Relaxed structures: CdTe

In CdTe, a fraction x of the Te atoms was replaced by S. Every composition used one cell of 12 atoms with 6 of these sites, and the atoms and the lattice relaxed.

CdTe (C2), relaxed in r2SCAN:
{"group": "C2", "cell": {"a": 7.898, "b": 4.562, "c": 10.467, "beta": 90.0}, "sites": [["Cd", "2b", 0, 0.4981, 0.5], ["Cd", "4c", 0.249, 0.751, 0.1667], ["Te", "2a", 0, 0.4991, 0], ["Te", "4c", 0.2496, 0.7504, 0.6667]]}

Cd6Te5S (I222), relaxed in r2SCAN:
{"group": "I222", "cell": {"a": 4.538, "b": 7.684, "c": 20.556}, "sites": [["Cd", "4j", 0, 0.5, 0.2537], ["Cd", "8k", 0.2322, 0.2678, 0.0782], ["S", "2d", 0, 0.5, 0], ["Te", "2b", 0, 0.5, 0.5], ["Te", "8k", 0.2387, 0.2388, 0.3364]]}

Cd3TeS2 (C2), relaxed in PBEsol:
{"group": "C2", "cell": {"a": 20.592, "b": 4.213, "c": 7.121, "beta": 109.99}, "sites": [["Cd", "2a", 0, 0.7206, 0], ["Cd", "2b", 0, 0.9808, 0.5], ["Cd", "4c", 0.1635, 0.4361, 0.9027], ["Cd", "4c", 0.179, 0.9367, 0.4158], ["S", "4c", 0.0878, 0.93, 0.8487], ["S", "4c", 0.2495, 0.1638, 0.7628], ["Te", "4c", 0.0827, 0.4327, 0.3557]]}

Cd6TeS5 (P1), relaxed in r2SCAN:
12
Lattice="-4.154 -0.0461 0.0004 0.0798 7.0927 -0.0017 2.0382 -3.5212 -9.7176" pbc="T T T"
Cd 1.076 1.82 -9.654
Te 1.035 -1.787 -8.089
S -1.009 1.745 -8.103
Cd -1.927 0.061 -6.383
Cd -0.194 3.464 -6.382
S -3.085 1.759 -4.803
S -0.974 5.321 -4.791
Cd -3.042 5.259 -3.255
Cd -0.995 1.73 -3.224
S -2.03 -0.076 -1.684
S -0.038 3.605 -1.686
Cd -3.071 1.777 -0.26

CdS (C2), relaxed in PBEsol:
{"group": "C2", "cell": {"a": 6.945, "b": 4.011, "c": 9.416, "beta": 90.0}, "sites": [["Cd", "2b", 0, 0.5087, 0.5], ["Cd", "4c", 0.2456, 0.2457, 0.8333], ["S", "2a", 0, 0.5043, 0], ["S", "4c", 0.2478, 0.2478, 0.3333]]}

CdS (C2), relaxed in r2SCAN (doubtful: this method may have relaxed the cell to another structure than the given one):
{"group": "C2", "cell": {"a": 6.885, "b": 3.977, "c": 9.547, "beta": 90.02}, "sites": [["Cd", "2a", 0, 0.6019, 0], ["Cd", "4c", 0.1987, 0.1989, 0.3333], ["S", "2b", 0, 0.5561, 0.5], ["S", "4c", 0.2221, 0.2221, 0.8333]]}
